Relaxed structures: KZnF3

In KZnF3, a fraction x of the K atoms was replaced by Rb. Every composition used one cell of 10 atoms with 2 of these sites, and the atoms and the lattice relaxed.

RbKZn2F6 (Fm-3m), relaxed in r2SCAN+D3(BJ) (GPAW):
{"group": "Fm-3m", "cell": {"a": 8.126}, "sites": [["F", "24d", 0, 0.25, 0.25], ["K", "4b", 0, 0, 0.5], ["Rb", "4a", 0, 0, 0], ["Zn", "8c", 0.25, 0.25, 0.25]]}
